Hf6IrCo (I4/mmm)

Hf6IrCo was derived from Ti6IrCo (I4/mmm) by replacing Ti by Hf.

VASP relaxed the cell in r2SCAN, with PBE PAW potentials (Co, Hf_pv, Ir), a 500 eV cutoff, Gaussian smearing of 0.1 eV. That geometry also served for BEEF-vdW (VASP). A copy was also relaxed with PBEsol (VASP) and the machine-learned potential MACE-MPA-0.

Computing times, on virtual CPUs of a shared AMD EPYC server
Method | k-points | One run
r2SCAN (VASP) | 9×9×9 | not given
PBEsol (VASP) | 9×9×9 | not given
BEEF-vdW (VASP) | 9×9×9 | not given
MACE-MPA-0 | n/a | under 1 s on 1 CPU
PBEsol+DMFT (w2dynamics) | 8×8×8 | 9.3 min on 8 CPUs
One run is the wall time to compute the 8-atom cell from scratch, at fixed geometry with those k-points, plus any analysis of its bands, orbitals and charges, which differs between methods. DMFT's k-points and times are for primitive cells, which can have fewer atoms, and one run covers its bands and all the iterations of its loop.

BEEF-vdW is a GGA with nonlocal correlation for dispersion forces, fitted with surface chemistry in mind. The density of states is a broadened average over interpolated bands, and can be 20% or more from the value at the Fermi level itself. The spins were started parallel, and another order may lie lower.

Property | r2SCAN | PBEsol | MACE-MPA-0 | BEEF-vdW
Formation energy (eV/atom) | −0.319 | −0.339 | −0.322 | n/a
Spin moment per atom (μB) | 0.00 | 0.10 | n/a | 0.12
Volume per atom (Å³) | 19.11 | 18.63 | 19.36 | n/a
Bulk modulus (GPa) | n/a | n/a | 129 | n/a
Density of states at E_F (states/eV per atom) | 1.05 | 0.96 | n/a | 0.96

It has no band gap in r2SCAN, and the states at the Fermi level are mainly Hf d and Co d. Dynamical mean-field theory (PBEsol+DMFT in w2dynamics; U = 7.3 eV and J = 0.88 eV on Co d) describes the paramagnet at 600 K. Such results depend on U and J. The paramagnet is a metal whose quasiparticles are damped, so its mass enhancement is rough. It has a mass enhancement of 1.4 and unscreened d moments of up to 0.7 μB.

At 0 K, MACE-MPA-0 finds no imaginary vibration in a supercell of 64 atoms.

The crystal is tetragonal, I4/mmm (No. 139), with a = 4.558 Å, c = 14.715 Å. Its sites are Hf 4e (0, 0, 0.2489), 8g (0, 1/2, 0.1079); Co 2a (0, 0, 0); Ir 2b (0, 0, 1/2).